Relaxed structures: MgCu2Se2

The outermost plane of Se on both faces of a (11-20) film of MgCu2Se2 was replaced by S or Te. The film has 20 atoms in its cell. They relaxed, at the in-plane lattice that an earlier step gave it.

A (11-20) film of MgCu2Se2, about 8 Å thick (on the ordered crystal's own axes), relaxed in PBEsol:
20
Lattice="7.0249 0.0001 0 -2.1801 6.418 0 0 0 18.8702" pbc="T T F"
Se 1.136 1.687 6.257
Se 3.709 4.731 6.257
Mg -1.09 3.209 6.827
Cu 3.38 2.504 6.971
Cu 1.465 3.914 6.971
Mg 0 0 7.912
Cu 2.431 0.88 8.454
Se 4.853 1.518 8.536
Se -0.009 4.9 8.536
Cu 2.414 5.538 8.454
Se 1.082 1.691 10.334
Se 3.763 4.727 10.334
Cu 3.504 2.329 10.416
Cu 1.341 4.089 10.416
Mg -1.09 3.209 10.958
Cu 2.555 0.705 11.899
Cu 2.29 5.713 11.899
Mg 0 0 12.044
Se 4.799 1.522 12.613
Se 0.046 4.896 12.613

A (11-20) film of MgCu2Se2, about 8 Å thick (on the ordered crystal's own axes), relaxed in r2SCAN:
20
Lattice="7.0249 0.0001 0 -2.1801 6.418 0 0 0 18.8702" pbc="T T F"
Se 1.073 1.742 6.167
Se 3.771 4.676 6.167
Mg -1.09 3.209 6.812
Cu 3.332 2.436 6.896
Cu 1.513 3.982 6.896
Mg 0 0 7.759
Cu 2.386 0.909 8.49
Se 4.85 1.496 8.473
Se -0.005 4.922 8.473
Cu 2.459 5.509 8.49
Se 1.085 1.713 10.397
Cu 3.549 2.3 10.38
Cu 1.296 4.118 10.38
Se 3.76 4.705 10.397
Mg -1.09 3.209 11.111
Cu 2.603 0.773 11.974
Cu 2.241 5.645 11.974
Mg 0 0 12.059
Se 4.861 1.467 12.703
Se -0.017 4.951 12.703

A (11-20) film of MgCu2Se2, about 8 Å thick (on the ordered crystal's own axes), with S for the outermost Se, relaxed in PBEsol:
20
Lattice="7.0249 0.0001 0 -2.1801 6.418 0 0 0 19.356" pbc="T T F"
S 1.091 1.865 6.627
S 3.754 4.553 6.627
Cu 3.337 2.424 7.143
Cu 1.508 3.994 7.143
Mg -1.09 3.209 7.298
Mg 0 0 7.761
Se 4.795 1.302 8.621
Se 0.05 5.116 8.621
Cu 2.134 1.135 8.739
Cu 2.711 5.283 8.739
Cu 3.801 2.074 10.617
Cu 1.043 4.344 10.617
Se 1.14 1.907 10.735
Se 3.705 4.511 10.735
Mg -1.09 3.209 11.595
Mg 0 0 12.058
Cu 2.598 0.785 12.213
Cu 2.247 5.633 12.213
S 4.844 1.344 12.729
S 0.001 5.074 12.729

A (11-20) film of MgCu2Se2, about 8 Å thick (on the ordered crystal's own axes), with S for the outermost Se, relaxed in r2SCAN:
20
Lattice="7.0249 0.0001 0 -2.1801 6.418 0 0 0 19.356" pbc="T T F"
S 1.035 1.911 6.568
S 3.81 4.507 6.568
Cu 3.278 2.355 7.092
Cu 1.566 4.064 7.092
Mg -1.09 3.209 7.272
Mg 0 0 7.628
Se 4.81 1.298 8.567
Se 0.035 5.12 8.567
Cu 2.1 1.137 8.777
Cu 2.744 5.281 8.777
Cu 3.835 2.072 10.579
Cu 1.01 4.346 10.579
Se 1.125 1.911 10.789
Se 3.72 4.507 10.789
Mg -1.09 3.209 11.728
Mg 0 0 12.084
Cu 2.657 0.855 12.264
Cu 2.188 5.564 12.264
S 4.9 1.298 12.788
S -0.055 5.12 12.788

A (11-20) film of MgCu2Se2, about 8 Å thick (on the ordered crystal's own axes), with Te for the outermost Se, relaxed in PBEsol:
20
Lattice="7.0249 0.0001 0 -2.1801 6.418 0 0 0 19.356" pbc="T T F"
Te 1.163 1.539 6.298
Te 3.682 4.879 6.298
Mg -1.09 3.209 7.015
Cu 3.406 2.52 7.168
Cu 1.439 3.898 7.168
Mg 0 0 8.393
Cu 2.467 0.859 8.646
Cu 2.378 5.559 8.646
Se 4.839 1.569 8.805
Se 0.006 4.849 8.805
Se 1.096 1.64 10.551
Se 3.749 4.778 10.551
Cu 3.468 2.35 10.71
Cu 1.377 4.068 10.71
Mg -1.09 3.209 10.963
Cu 2.529 0.689 12.187
Cu 2.316 5.729 12.187
Mg 0 0 12.341
Te 4.772 1.67 13.058
Te 0.073 4.748 13.058

A (11-20) film of MgCu2Se2, about 8 Å thick (on the ordered crystal's own axes), with Te for the outermost Se, relaxed in r2SCAN:
20
Lattice="7.0249 0.0001 0 -2.1801 6.418 0 0 0 19.356" pbc="T T F"
Te 1.133 1.555 6.242
Te 3.712 4.863 6.242
Mg -1.09 3.209 7.018
Cu 3.395 2.5 7.113
Cu 1.45 3.918 7.113
Mg 0 0 8.354
Cu 2.452 0.868 8.612
Cu 2.393 5.55 8.612
Se 4.837 1.573 8.789
Se 0.008 4.845 8.789
Se 1.098 1.636 10.567
Se 3.747 4.782 10.567
Cu 3.483 2.341 10.744
Cu 1.362 4.077 10.744
Mg -1.09 3.209 11.002
Cu 2.54 0.709 12.243
Cu 2.305 5.709 12.243
Mg 0 0 12.338
Te 4.802 1.654 13.114
Te 0.043 4.764 13.114
